Relaxed structures: CoPtF6

Films of CoPtF6 with (10-10) faces were cut to different thicknesses. Each has the bulk's composition, and bare surfaces. The in-plane lattice was held at the bulk's, and all atoms relaxed.

CoPtF6 (R-3), spin-polarized, relaxed in r2SCAN:
{"group": "R-3", "cell": {"a": 4.987, "c": 13.658}, "sites": [["Co", "3a", 0, 0, 0], ["F", "18f", 0.0038, 0.3544, 0.249], ["Pt", "3b", 0, 0, 0.5]]}

CoPtF6 (R-3), spin-polarized, relaxed in PBEsol:
{"group": "R-3", "cell": {"a": 5.021, "c": 13.58}, "sites": [["Co", "3a", 0, 0, 0], ["F", "18f", 0.0019, 0.3612, 0.7505], ["Pt", "3b", 0, 0, 0.5]]}

The (10-10) surface of CoPtF6 (R-3), 4.3 Å film, spin-polarized, relaxed in r2SCAN:
24
Lattice="13.6594 0 0 0 4.9863 0 0 0 16.1412" pbc="T T F"
F 1.632 3.95 5.859
F 5.04 0.721 6.562
F 8.277 1.408 6.672
F 0.391 1.711 6.735
Pt 2.198 2.491 6.887
F 11.055 1.57 6.974
F 3.925 3.305 7.062
F 12.778 4.085 7.051
F 9.975 3.957 7.191
Co 9.218 2.247 7.845
F 2.742 0.952 7.947
Co 4.553 0 8.071
Pt 11.383 0 8.071
F 6.364 4.034 8.195
Co 13.548 2.74 8.296
F 12.79 1.029 8.95
F 9.987 0.901 9.091
F 5.181 1.681 9.079
F 11.711 3.416 9.167
Pt 6.909 2.495 9.254
F 8.716 3.275 9.406
F 0.829 3.578 9.469
F 4.066 4.266 9.579
F 7.475 1.036 10.283

The (10-10) surface of CoPtF6 (R-3), 4.3 Å film, spin-polarized, relaxed in PBEsol:
24
Lattice="13.5801 0 0 0 5.0206 0 0 0 16.1412" pbc="T T F"
F 1.622 3.967 5.863
F 5.026 0.691 6.56
F 8.17 1.464 6.665
F 0.406 1.72 6.705
F 10.959 1.538 6.942
Pt 2.189 2.509 6.893
F 3.913 3.331 7.087
F 12.719 4.102 7.067
F 9.927 3.941 7.211
F 2.748 0.965 7.947
Co 9.132 2.261 7.857
Co 4.527 0 8.071
Pt 11.317 0 8.071
F 6.305 4.055 8.195
Co 13.501 2.76 8.285
F 12.706 1.079 8.931
F 9.914 0.919 9.074
F 5.141 1.69 9.055
Pt 6.864 2.512 9.248
F 11.674 3.482 9.199
F 8.647 3.301 9.436
F 0.884 3.556 9.476
F 4.028 4.329 9.581
F 7.431 1.053 10.279

The (10-10) surface of CoPtF6 (R-3), 5.8 Å film, spin-polarized, relaxed in r2SCAN:
32
Lattice="13.6594 0 0 0 4.9863 0 0 0 17.5906" pbc="T T F"
F 11.17 4.702 5.266
F 7.185 2.05 5.57
F 9.199 3.537 6.54
F 2.023 4.845 6.796
Co 7.951 2.036 7.101
F 11.924 2.862 7.115
Pt 10.829 4.455 7.095
F 9.649 1.081 7.211
F 0.968 2.5 7.304
F 12.541 0.314 7.52
Pt 2.735 3.32 7.636
F 4.531 4.123 7.856
F 6.729 0.869 7.995
F 3.624 1.669 8.26
Co 13.141 1.909 8.49
F 7.751 3.274 8.536
Co 5.071 0.584 9.101
F 10.462 4.205 9.055
F 0.929 0.824 9.331
F 11.484 1.624 9.596
F 0.022 3.357 9.735
Pt 1.818 4.16 9.954
F 5.671 2.179 10.071
F 3.585 4.98 10.287
F 8.563 1.412 10.38
Co 10.262 0.457 10.49
Pt 7.384 3.025 10.496
F 6.288 4.617 10.476
F 2.53 2.634 10.795
F 9.013 3.942 11.051
F 11.027 0.443 12.021
F 7.043 2.777 12.324

The (10-10) surface of CoPtF6 (R-3), 5.8 Å film, spin-polarized, relaxed in PBEsol:
32
Lattice="13.5801 0 0 0 5.0206 0 0 0 17.5906" pbc="T T F"
F 11.151 4.697 5.28
F 7.2 2.039 5.554
F 9.183 3.546 6.583
F 1.951 4.838 6.86
Co 7.928 2.014 7.115
Pt 10.805 4.485 7.115
F 9.64 1.078 7.187
F 11.933 2.898 7.164
F 0.99 2.44 7.331
F 12.509 0.352 7.513
Pt 2.727 3.311 7.644
F 4.494 4.15 7.852
F 6.635 0.865 7.981
F 3.678 1.659 8.175
Co 13.068 1.923 8.518
F 7.678 3.276 8.527
Co 5.039 0.587 9.073
F 10.429 4.255 9.063
F 0.848 0.851 9.416
F 11.472 1.645 9.61
F 0.033 3.381 9.738
Pt 1.799 4.22 9.947
F 5.598 2.159 10.078
F 3.537 0.071 10.259
F 8.467 1.432 10.403
F 6.174 4.633 10.427
Co 10.179 0.497 10.475
Pt 7.302 3.046 10.476
F 2.576 2.693 10.731
F 8.924 3.985 11.008
F 10.907 0.471 12.037
F 6.956 2.834 12.311

The (10-10) surface of CoPtF6 (R-3), 7.2 Å film, spin-polarized, relaxed in PBEsol:
40
Lattice="13.5801 0 0 0 5.0206 0 0 0 19.04" pbc="T T F"
F 9.094 1.981 5.107
F 4.067 3.777 6.534
F 12 0.355 6.561
Co 9.035 2.601 6.705
F 3.505 1.264 6.831
F 6.264 0.312 6.865
Pt 2.446 2.869 7.092
F 1.436 4.433 7.113
F 9.649 4.325 7.196
F 7.399 2.709 7.645
Co 4.776 0.14 7.765
F 0.875 2.015 7.856
F 10.139 1.768 8.045
Pt 11.151 0.092 8.227
F 12.143 3.439 8.452
F 3.286 0.094 9.033
F 5.114 1.726 8.957
F 12.589 0.884 9.271
F 5.762 4.16 9.268
Co 0 2.51 9.52
Pt 6.79 2.51 9.52
F 7.818 0.86 9.772
F 0.991 4.136 9.769
F 10.294 4.926 10.007
F 8.466 3.295 10.083
F 1.437 1.581 10.588
Pt 2.429 4.929 10.813
F 3.441 3.253 10.994
F 12.705 3.006 11.184
Co 8.804 4.881 11.275
F 6.181 2.311 11.395
F 3.931 0.696 11.844
F 12.144 0.588 11.927
Pt 11.134 2.151 11.948
F 10.075 3.757 12.209
F 7.316 4.709 12.175
Co 4.545 2.419 12.335
F 9.513 1.244 12.506
F 1.58 4.666 12.479
F 4.486 3.04 13.933
